Relaxed structures: Pt3Cu2

Films of Pt3Cu2 were cut with (0001) or (10-11) faces. Each has the bulk's composition, and bare surfaces. Indices refer to the conventional cell of the ordered crystal (R-3m). On the cubic axes of the simpler crystal in which Cu and Pt aren't told apart, (0001) is of the type {111} and (10-11) is of the type {733}. The in-plane lattice was held at the bulk's, and all atoms relaxed.

The (0001) surface of Pt3Cu2 (R-3m), 10.8 Å film, relaxed in r2SCAN:
5
Lattice="2.7227 0 0 -1.3613 2.3579 0 0 0 21.4252" pbc="T T F"
Pt 0 0 6.476
Cu 0 1.572 8.586
Pt 1.361 0.786 10.713
Cu 0 0 12.84
Pt 0 1.572 14.949

The (0001) surface of Pt3Cu2 (R-3m), 10.8 Å film, relaxed in PBEsol:
5
Lattice="2.7087 0 0 -1.3544 2.3458 0 0 0 21.4252" pbc="T T F"
Pt 0 0 6.494
Cu 0 1.564 8.596
Pt 1.354 0.782 10.713
Cu 0 0 12.829
Pt 0 1.564 14.931

The (10-11) surface of Pt3Cu2 (R-3m), 9.4 Å film, relaxed in r2SCAN:
20
Lattice="2.7227 0 0 -1.3613 10.9073 0 0 0 21.8841" pbc="T T F"
Cu 0 2.149 6.77
Pt 1.361 6.632 7.09
Pt 1.361 0.102 7.436
Pt 0 4.428 7.783
Cu 1.361 8.974 8.263
Cu 1.361 2.4 8.855
Pt 0 7.017 9.368
Pt 0 0.302 9.77
Pt 1.361 4.598 10.198
Cu 0 9.203 10.746
Cu 0 2.556 11.138
Pt 1.361 7.161 11.686
Pt 1.361 0.549 12.115
Pt 0 4.742 12.516
Cu 1.361 9.359 13.03
Cu 1.361 2.785 13.621
Pt 0 7.33 14.101
Pt 0 0.75 14.448
Pt 1.361 5.127 14.794
Cu 0 9.61 15.114

The (10-11) surface of Pt3Cu2 (R-3m), 9.4 Å film, relaxed in PBEsol:
20
Lattice="2.7087 0 0 -1.3544 10.8401 0 0 0 21.8841" pbc="T T F"
Cu 0 2.144 6.796
Pt 1.354 6.603 7.095
Pt 1.354 0.104 7.46
Pt 0 4.416 7.801
Cu 1.354 8.919 8.297
Cu 1.354 2.393 8.877
Pt 0 6.954 9.37
Pt 0 0.304 9.778
Pt 1.354 4.591 10.2
Cu 0 9.134 10.739
Cu 0 2.552 11.145
Pt 1.354 7.095 11.685
Pt 1.354 0.542 12.106
Pt 0 4.733 12.514
Cu 1.354 9.293 13.007
Cu 1.354 2.768 13.587
Pt 0 7.27 14.083
Pt 0 0.742 14.424
Pt 1.354 5.084 14.79
Cu 0 9.542 15.089
